Triclinic Na6PtV2F18 from first principles

The starting structure is that of Na2PtF6 (P321), with the Pt on one of its sites replaced by V.

Method
VASP relaxed the atoms and the lattice in PBE+U, with PBE PAW potentials (F, Na_pv, V_pv, Pt), a 520 eV cutoff, Gaussian smearing of 0.05 eV, U = 3.25 eV on V d and 3×3×5 k-points along the computed cell's own vectors. r2SCAN was run once at that geometry, with no U, from the same starting spins. The spins are collinear and spin–orbit coupling is left out, so no moment has an orbital part. An atom's moment is the part within a sphere round it, so the atoms' moments needn't add up to the cell's. In a test, such moments on V to Ni lay typically 0.2 to 0.4 μB from measured ordered moments. In a test, a search of spin orders like the one below ended with antiparallel spins for three in four known antiferromagnets, and with parallel ones for seven in eight ferromagnets.

Computing times, on virtual CPUs of a shared Intel Xeon server
Method | k-points | Work | Runs | Total CPU time
PBE+U (VASP) | 3×3×5 | 1 cell of 27 atoms, relaxed | 11 | 24 h
r2SCAN (VASP) | 3×3×5 | 1 cell of 27 atoms, fixed geometry | 1 | 26 h
A total includes any relaxation, mostly from another method's geometry, and further runs for band edges, spin states, other properties or references, whose cells and meshes can differ.

The relaxed crystal lies within 0.1 Å of the higher symmetry P321. In a test of crystals so near a higher symmetry, about one in twenty had stopped over 1 meV per atom short of its minimum. The PBE+U formation energy is against the pure elements, each relaxed by the same method but with no U on V. It includes the fitted corrections of Wang et al. (2021) that the Materials Project uses: −0.462 eV for each F and −1.700 eV for each V. In a test on known compounds, such values lay typically 0.05 eV per atom from measured enthalpies, and over 0.18 in one case of ten. It doesn't show whether the crystal is stable against other compounds.

Structure
The crystal is triclinic (P1). Its 27-atom cell in JSON:
{"lattice_angstrom": [[9.4096, 0.0162, 0.0071], [-4.6908, 8.1325, 0.0013], [0.0039, 0.0031, 5.1996]], "species": ["F", "F", "F", "F", "F", "F", "F", "F", "F", "F", "F", "F", "F", "F", "F", "F", "F", "F", "Na", "Na", "Na", "Na", "Na", "Na", "V", "V", "Pt"], "fractional": [[0.0962, 0.8934, 0.2907], [0.7996, 0.9064, 0.2913], [0.1079, 0.2027, 0.2925], [0.9058, 0.7974, 0.7052], [0.894, 0.0951, 0.7071], [0.2021, 0.1061, 0.7065], [0.2259, 0.7454, 0.7938], [0.5255, 0.7742, 0.7959], [0.2504, 0.4773, 0.7944], [0.7718, 0.5243, 0.2034], [0.7492, 0.227, 0.1979], [0.4744, 0.2522, 0.1972], [0.4113, 0.8534, 0.2114], [0.4451, 0.5911, 0.2121], [0.142, 0.5529, 0.2099], [0.5857, 0.4431, 0.7915], [0.8544, 0.4086, 0.7906], [0.5523, 0.1422, 0.7856], [0.9972, 0.6245, 0.494], [0.6266, 0.9984, 0.5034], [0.372, 0.3724, 0.4988], [0.2997, 0.9983, 0.997], [0.7027, 0.7028, 0.9986], [0.0009, 0.2989, 0.9999], [0.3334, 0.6656, 0.0025], [0.665, 0.3328, 0.9948], [0.0009, 0.0, 0.4989]]}

Spin moments in μB, in the same order of atoms:
PBE+U: 0.00 0.00 0.00 0.00 0.00 0.00 −0.01 0.01 −0.01 0.01 −0.01 −0.01 0.00 −0.01 0.01 −0.01 0.00 0.01 0.00 0.00 0.00 0.00 0.00 0.00 0.98 0.98 0.00
r2SCAN: 0.00 0.00 0.00 0.00 0.00 0.00 −0.01 0.01 −0.01 0.01 −0.01 −0.01 0.00 −0.01 0.01 −0.01 0.00 0.01 0.00 0.00 0.00 0.00 0.00 0.00 0.96 0.96 0.00

Results
Property | Method and value
Net spin moment of the 27-atom cell | PBE+U gives 2.00 μB, r2SCAN gives 2.00 μB
Formation energy | PBE+U gives −2.890 eV/atom
Volume | PBE+U gives 14.75 Å³ per atom

In PBE+U the state given has parallel spins, and a gap at the computed k-points. Its spins started with sizes of 3 μB on V. The crystal was first relaxed from a start with parallel spins, and one other pattern of signs was then tried at that geometry. The first state was taken further. The other had antiparallel spins that cancel, and lay 9 meV per atom of V above it. So small a difference leaves the true order open. While the symmetry was kept, the lowest of these states had partly filled d levels and no gap. So it was relaxed again with no symmetry, which lets the d orbitals fill otherwise. That lowered it by 38 meV per atom, and gave the structure and values here. The orders weren't compared again. Any distortions of under 0.02 Å were then averaged out. The crystal started in the space group P321 and ended in P1. That change may belong to this one state at 0 K, and need not be seen in a sample.